Relaxed structures: Pb5S2Se2Te

In Pb5S2Se2Te, every Pb atom was replaced by Zn or Hg. Each began in the structure of Pb5S2Se2Te, and the atoms and the lattice relaxed within its symmetry.

Pb5S2Se2Te (C2/m), relaxed in r2SCAN:
{"group": "C2/m", "cell": {"a": 14.45, "b": 4.366, "c": 10.672, "beta": 119.47}, "sites": [["Pb", "2b", 0, 0.5, 0], ["Pb", "4i", 0.102, 0, 0.3839], ["Pb", "4i", 0.2021, 0.5, 0.8165], ["S", "4i", 0.0929, 0, 0.898], ["Se", "4i", 0.207, 0.5, 0.2931], ["Te", "2d", 0, 0.5, 0.5]]}

Zn5S2Se2Te (C2/m), unstable to distortion according to a learned potential, relaxed in PBEsol:
{"group": "C2/m", "cell": {"a": 12.496, "b": 3.697, "c": 9.264, "beta": 120.13}, "sites": [["S", "4i", 0.1082, 0, 0.9087], ["Se", "4i", 0.1895, 0.5, 0.2815], ["Te", "2d", 0, 0.5, 0.5], ["Zn", "2b", 0, 0.5, 0], ["Zn", "4i", 0.0979, 0, 0.3663], ["Zn", "4i", 0.1969, 0.5, 0.8278]]}

Hg5S2Se2Te (C2/m), unstable to distortion according to a learned potential, relaxed in PBEsol:
{"group": "C2/m", "cell": {"a": 13.301, "b": 3.998, "c": 9.874, "beta": 119.57}, "sites": [["Hg", "2b", 0, 0.5, 0], ["Hg", "4i", 0.1021, 0, 0.3847], ["Hg", "4i", 0.1998, 0.5, 0.8207], ["S", "4i", 0.1075, 0, 0.9101], ["Se", "4i", 0.1905, 0.5, 0.2841], ["Te", "2d", 0, 0.5, 0.5]]}

Hg5S2Se2Te (C2/m), held on the lattice of Pb5S2Se2Te, relaxed in r2SCAN (doubtful: a control may not isolate what it is meant to, or may not be quite as described):
{"group": "C2/m", "cell": {"a": 14.451, "b": 4.366, "c": 10.671, "beta": 119.46}, "sites": [["Hg", "2b", 0, 0.5, 0], ["Hg", "4i", 0.0683, 0, 0.3458], ["Hg", "4i", 0.1804, 0.5, 0.8252], ["S", "4i", 0.1307, 0, 0.8945], ["Se", "4i", 0.1468, 0.5, 0.2577], ["Te", "2d", 0, 0.5, 0.5]]}

Hg5S2Se2Te (C2/m), held on the lattice of Pb5S2Se2Te, relaxed in PBEsol (doubtful: a control may not isolate what it is meant to, or may not be quite as described):
{"group": "C2/m", "cell": {"a": 14.272, "b": 4.31, "c": 10.529, "beta": 119.47}, "sites": [["Hg", "2b", 0, 0.5, 0], ["Hg", "4i", 0.0677, 0, 0.3466], ["Hg", "4i", 0.1886, 0.5, 0.8267], ["S", "4i", 0.1298, 0, 0.8954], ["Se", "4i", 0.1501, 0.5, 0.2594], ["Te", "2d", 0, 0.5, 0.5]]}
